Relaxed structures: Nb3Sn

Hydrostatic pressure was applied to Nb3Sn. The atoms and the lattice relaxed at each pressure.

Nb3Sn (Pm-3m), at 1.5 GPa, relaxed in r2SCAN (VASP):
{"group": "Pm-3m", "cell": {"a": 4.199}, "sites": [["Nb", "3c", 0, 0.5, 0.5], ["Sn", "1a", 0, 0, 0]]}

Nb3Sn (Pm-3m), at 1.5 GPa, relaxed in PBE (VASP):
{"group": "Pm-3m", "cell": {"a": 4.208}, "sites": [["Nb", "3c", 0, 0.5, 0.5], ["Sn", "1a", 0, 0, 0]]}

Nb3Sn (Pm-3m), at 3 GPa, relaxed in r2SCAN (VASP):
{"group": "Pm-3m", "cell": {"a": 4.187}, "sites": [["Nb", "3c", 0, 0.5, 0.5], ["Sn", "1a", 0, 0, 0]]}

Nb3Sn (Pm-3m), at 3 GPa, relaxed in PBE (VASP):
{"group": "Pm-3m", "cell": {"a": 4.196}, "sites": [["Nb", "3c", 0, 0.5, 0.5], ["Sn", "1a", 0, 0, 0]]}

Nb3Sn (Pm-3m), at 6 GPa, relaxed in r2SCAN (VASP):
{"group": "Pm-3m", "cell": {"a": 4.165}, "sites": [["Nb", "3c", 0, 0.5, 0.5], ["Sn", "1a", 0, 0, 0]]}

Nb3Sn (Pm-3m), at 6 GPa, relaxed in PBE (VASP):
{"group": "Pm-3m", "cell": {"a": 4.172}, "sites": [["Nb", "3c", 0, 0.5, 0.5], ["Sn", "1a", 0, 0, 0]]}
